Relaxed structures: Sn5MgO6

In Sn5MgO6, every O atom was replaced by S or Se. Each began in the structure of Sn5MgO6, and the atoms and the lattice relaxed within its symmetry.

Sn5MgO6 (P4mm), unstable to distortion according to a learned potential, relaxed in r2SCAN+rVV10 (VASP):
{"group": "P4mm", "cell": {"a": 3.819, "c": 14.232}, "sites": [["Mg", "1b", 0.5, 0.5, 0.966], ["O", "2c", 0, 0.5, 0.3302], ["O", "2c", 0, 0.5, 0.663], ["O", "2c", 0, 0.5, 0.9981], ["Sn", "1a", 0, 0, 0.0746], ["Sn", "1a", 0, 0, 0.4081], ["Sn", "1a", 0, 0, 0.7418], ["Sn", "1b", 0.5, 0.5, 0.2472], ["Sn", "1b", 0.5, 0.5, 0.5796]]}

Sn5MgS6 (P4mm), unstable to distortion according to a learned potential, relaxed in rev-vdW-DF2 (VASP):
{"group": "P4mm", "cell": {"a": 4.906, "c": 12.402}, "sites": [["Mg", "1b", 0.5, 0.5, 0.9619], ["S", "2c", 0, 0.5, 0.328], ["S", "2c", 0, 0.5, 0.6656], ["S", "2c", 0, 0.5, 0.9822], ["Sn", "1a", 0, 0, 0.0858], ["Sn", "1a", 0, 0, 0.4307], ["Sn", "1a", 0, 0, 0.7678], ["Sn", "1b", 0.5, 0.5, 0.2335], ["Sn", "1b", 0.5, 0.5, 0.5686]]}

Sn5MgS6 (P4mm), unstable to distortion according to a learned potential, relaxed in LDA (CP2K):
{"group": "P4mm", "cell": {"a": 4.821, "c": 12.067}, "sites": [["Mg", "1b", 0.5, 0.5, 0.9493], ["S", "2c", 0, 0.5, 0.3285], ["S", "2c", 0, 0.5, 0.6686], ["S", "2c", 0, 0.5, 0.9828], ["Sn", "1a", 0, 0, 0.0868], ["Sn", "1a", 0, 0, 0.4318], ["Sn", "1a", 0, 0, 0.7726], ["Sn", "1b", 0.5, 0.5, 0.2309], ["Sn", "1b", 0.5, 0.5, 0.5689]]}

Sn5MgSe6 (P4mm), unstable to distortion according to a learned potential, relaxed in rev-vdW-DF2 (VASP):
{"group": "P4mm", "cell": {"a": 5.161, "c": 12.354}, "sites": [["Mg", "1b", 0.5, 0.5, 0.9577], ["Se", "2c", 0, 0.5, 0.3275], ["Se", "2c", 0, 0.5, 0.6638], ["Se", "2c", 0, 0.5, 0.9841], ["Sn", "1a", 0, 0, 0.0938], ["Sn", "1a", 0, 0, 0.4369], ["Sn", "1a", 0, 0, 0.7725], ["Sn", "1b", 0.5, 0.5, 0.2277], ["Sn", "1b", 0.5, 0.5, 0.5605]]}

Sn5MgSe6 (P4mm), unstable to distortion according to a learned potential, relaxed in LDA (CP2K):
{"group": "P4mm", "cell": {"a": 5.066, "c": 11.978}, "sites": [["Mg", "1b", 0.5, 0.5, 0.9401], ["Se", "2c", 0, 0.5, 0.3283], ["Se", "2c", 0, 0.5, 0.6677], ["Se", "2c", 0, 0.5, 0.9853], ["Sn", "1a", 0, 0, 0.0945], ["Sn", "1a", 0, 0, 0.4386], ["Sn", "1a", 0, 0, 0.7782], ["Sn", "1b", 0.5, 0.5, 0.2245], ["Sn", "1b", 0.5, 0.5, 0.5615]]}
